Relaxed structures: LaTaN2O

In LaTaN2O, every La atom was replaced by Sc or Y. Each began in the structure of LaTaN2O, and the atoms and the lattice relaxed within its symmetry.

LaTaN2O (Fmmm), unstable to distortion according to a learned potential, relaxed in HSE06 (VASP):
{"group": "Fmmm", "cell": {"a": 7.886, "b": 8.002, "c": 8.243}, "sites": [["La", "8i", 0, 0, 0.2461], ["N", "8f", 0.25, 0.25, 0.25], ["N", "8g", 0.1894, 0, 0], ["O", "8h", 0, 0.1886, 0.5], ["Ta", "8e", 0.25, 0.25, 0]]}

ScTaN2O (Fmmm), unstable to distortion according to a learned potential, relaxed in PBEsol (VASP):
{"group": "Fmmm", "cell": {"a": 7.548, "b": 7.616, "c": 8.036}, "sites": [["N", "8f", 0.25, 0.25, 0.25], ["N", "8g", 0.1564, 0, 0], ["O", "8h", 0, 0.1593, 0.5], ["Sc", "8i", 0, 0, 0.2292], ["Ta", "8e", 0.25, 0.25, 0]]}

ScTaN2O (Fmmm), unstable to distortion according to a learned potential, relaxed in r2SCAN (VASP):
{"group": "Fmmm", "cell": {"a": 7.594, "b": 7.666, "c": 8.045}, "sites": [["N", "8f", 0.25, 0.25, 0.25], ["N", "8g", 0.1589, 0, 0], ["O", "8h", 0, 0.1612, 0.5], ["Sc", "8i", 0, 0, 0.2288], ["Ta", "8e", 0.25, 0.25, 0]]}

YTaN2O (Fmmm), unstable to distortion according to a learned potential, relaxed in r2SCAN (VASP):
{"group": "Fmmm", "cell": {"a": 7.718, "b": 7.795, "c": 8.171}, "sites": [["N", "8f", 0.25, 0.25, 0.25], ["N", "8g", 0.1711, 0, 0], ["O", "8h", 0, 0.1683, 0.5], ["Ta", "8e", 0.25, 0.25, 0], ["Y", "8i", 0, 0, 0.2438]]}

YTaN2O (Fmmm), held on the lattice of LaTaN2O, relaxed in HSE06 (VASP):
{"group": "Fmmm", "cell": {"a": 7.887, "b": 8.002, "c": 8.243}, "sites": [["N", "8f", 0.25, 0.25, 0.25], ["N", "8g", 0.1754, 0, 0], ["O", "8h", 0, 0.1742, 0.5], ["Ta", "8e", 0.25, 0.25, 0], ["Y", "8i", 0, 0, 0.2399]]}

YTaN2O (Fmmm), held on the lattice of LaTaN2O, relaxed in PBEsol (VASP):
{"group": "Fmmm", "cell": {"a": 7.856, "b": 7.973, "c": 8.251}, "sites": [["N", "8f", 0.25, 0.25, 0.25], ["N", "8g", 0.1727, 0, 0], ["O", "8h", 0, 0.1712, 0.5], ["Ta", "8e", 0.25, 0.25, 0], ["Y", "8i", 0, 0, 0.2411]]}

YTaN2O (Fmmm), held on the lattice of LaTaN2O, relaxed in r2SCAN (VASP):
{"group": "Fmmm", "cell": {"a": 7.916, "b": 8.032, "c": 8.273}, "sites": [["N", "8f", 0.25, 0.25, 0.25], ["N", "8g", 0.1751, 0, 0], ["O", "8h", 0, 0.1736, 0.5], ["Ta", "8e", 0.25, 0.25, 0], ["Y", "8i", 0, 0, 0.2405]]}
